Relaxed structures: LiCl

In strained LiCl, one Cl atom in 16 was replaced by O, S or Se. All runs used one cell of 32 atoms, in which the atoms and the lattice normal to the strained plane relaxed.

LiCl (Immm), under +1.6% of biaxial strain in the (110) plane, relaxed in PBEsol (Quantum ESPRESSO):
{"group": "Immm", "cell": {"a": 3.551, "b": 3.636, "c": 5.142}, "sites": [["Cl", "2c", 0, 0, 0.5], ["Li", "2a", 0, 0, 0]]}

LiCl (Immm), under +1.6% of biaxial strain in the (110) plane, relaxed in PBE+D3(BJ) (GPAW):
{"group": "Immm", "cell": {"a": 3.52, "b": 3.636, "c": 5.142}, "sites": [["Cl", "2c", 0, 0, 0.5], ["Li", "2a", 0, 0, 0]]}

O substituting for Cl in LiCl (Immm), under +1.6% of biaxial strain in the (110) plane, 1 in 16, spin-polarized, relaxed in PBEsol (Quantum ESPRESSO):
{"group": "Fmmm", "cell": {"a": 10.284, "b": 13.917, "c": 14.543}, "sites": [["Cl", "4b", 0, 0, 0.5], ["Cl", "8c", 0, 0.25, 0.25], ["Cl", "8h", 0, 0.2403, 0], ["Cl", "8i", 0, 0, 0.2509], ["Cl", "32p", 0.2467, 0.1241, 0.1241], ["Li", "8d", 0.25, 0, 0.25], ["Li", "8e", 0.25, 0.25, 0], ["Li", "8f", 0.25, 0.25, 0.25], ["Li", "8g", 0.1963, 0, 0], ["Li", "16m", 0, 0.1192, 0.1265], ["Li", "16m", 0, 0.1228, 0.3782], ["O", "4a", 0, 0, 0]]}

S substituting for Cl in LiCl (Immm), under +1.6% of biaxial strain in the (110) plane, 1 in 16, spin-polarized, relaxed in PBEsol (Quantum ESPRESSO):
{"group": "Fmmm", "cell": {"a": 10.284, "b": 14.369, "c": 14.543}, "sites": [["Cl", "4b", 0, 0, 0.5], ["Cl", "8c", 0, 0.25, 0.25], ["Cl", "8h", 0, 0.2462, 0.5], ["Cl", "8i", 0, 0, 0.2418], ["Cl", "32p", 0.2479, 0.1257, 0.3743], ["Li", "8d", 0.25, 0, 0.25], ["Li", "8e", 0.25, 0.25, 0], ["Li", "8f", 0.25, 0.25, 0.25], ["Li", "8g", 0.244, 0, 0], ["Li", "16m", 0, 0.1237, 0.3748], ["Li", "16m", 0, 0.133, 0.1224], ["S", "4a", 0, 0, 0]]}

Se substituting for Cl in LiCl (Immm), under +1.6% of biaxial strain in the (110) plane, 1 in 16, spin-polarized, relaxed in PBEsol (Quantum ESPRESSO):
{"group": "Fmmm", "cell": {"a": 10.284, "b": 14.467, "c": 14.543}, "sites": [["Cl", "4b", 0, 0, 0.5], ["Cl", "8c", 0, 0.25, 0.25], ["Cl", "8h", 0, 0.245, 0.5], ["Cl", "8i", 0, 0, 0.2416], ["Cl", "32p", 0.2466, 0.1263, 0.3737], ["Li", "8d", 0.25, 0, 0.25], ["Li", "8e", 0.25, 0.25, 0], ["Li", "8f", 0.25, 0.25, 0.25], ["Li", "8g", 0.2476, 0, 0.5], ["Li", "16m", 0, 0.1237, 0.3741], ["Li", "16m", 0, 0.136, 0.1243], ["Se", "4a", 0, 0, 0]]}

Se substituting for Cl in LiCl (Immm), under +1.6% of biaxial strain in the (110) plane, 1 in 16, spin-polarized, relaxed in PBE+D3(BJ) (GPAW):
{"group": "Fmmm", "cell": {"a": 10.284, "b": 14.322, "c": 14.543}, "sites": [["Cl", "4b", 0, 0, 0.5], ["Cl", "8c", 0, 0.25, 0.25], ["Cl", "8h", 0, 0.2449, 0.5], ["Cl", "8i", 0, 0, 0.2431], ["Cl", "32p", 0.2469, 0.1261, 0.3737], ["Li", "8d", 0.25, 0, 0.25], ["Li", "8e", 0.25, 0.25, 0], ["Li", "8f", 0.25, 0.25, 0.25], ["Li", "8g", 0.2477, 0, 0.5], ["Li", "16m", 0, 0.1233, 0.374], ["Li", "16m", 0, 0.136, 0.1246], ["Se", "4a", 0, 0, 0]]}
